VPdGe (P-62m)

VPdGe was built from TiPdGe (P-62m) by replacing Ti by V.

How was it computed?
The geometry is from r2SCAN (our DFT code, 500 eV cutoff) under symmetry constraints. Single-point runs followed with the hybrid HSE06 (our DFT code). Values from PBEsol (our DFT code) follow a separate relaxation.

Computing times, on virtual CPUs of a shared AMD EPYC server
Method | k-points | One run
r2SCAN (our DFT code) | 6×6×9 | 2.3 min on 1 CPU
r2SCAN (VASP) | 6×6×9 | not given
PBEsol (our DFT code) | 6×6×9 | 90 s on 1 CPU
HISS (our DFT code) | 6×6×9 | 82 s on 16 CPUs
HSE06 (our DFT code) | 6×6×9 | 94 s on 16 CPUs
One run is the wall time to compute the 9-atom cell from scratch, at fixed geometry with those k-points, plus any analysis of its bands, orbitals and charges, which differs between methods.

r2SCAN tends to overstate a metal's moments. HSE06 tends to make a metal's bands too wide and its moments too large, so a GGA is often nearer to measurement. The density of states is a broadened average over interpolated bands, and can be 20% or more from the value at the Fermi level itself. Bulk VPdGe was computed with parallel spins. At its relaxed geometry under PBEsol, the lower of two antiparallel starts ends about 60 meV per magnetic atom lower, so the moment, gap and stability given are not the ground state's. That test may not hold for r2SCAN, which finds much larger moments.

What does the calculation predict?
Formation energy (eV/atom): r2SCAN gives −0.369, PBEsol gives −0.323
Spin moment per atom (μB): r2SCAN gives 0.66, HSE06 gives 0.79, PBEsol gives 0.37
Volume per atom (Å³): r2SCAN gives 15.20, PBEsol gives 14.58
Density of states at E_F (states/eV per atom): r2SCAN gives 0.70, HSE06 gives 0.46, PBEsol gives 0.91
Highest phonon at Γ (cm⁻¹): PBEsol gives 279

It has no band gap in r2SCAN, and the states at the Fermi level are mainly V d. It has none in HISS or HSE06 either.

What is known of its stability?
At 0 K, PBEsol finds it unstable in this magnetic order.

Where are the atoms?
The crystal is hexagonal (P-62m). Its primitive cell in extended XYZ format, in Å:
9
Lattice="6.407 0 0 -3.2035 5.5486 0 0 0 3.8478" pbc="T T T"
V 2.709 0 0
V 1.849 3.203 0
V -1.354 2.346 0
Ge 0 0 0
Ge 0 3.699 1.924
Ge 3.204 1.85 1.924
Pd 4.793 0 1.924
Pd 0.807 1.397 1.924
Pd -2.397 4.151 1.924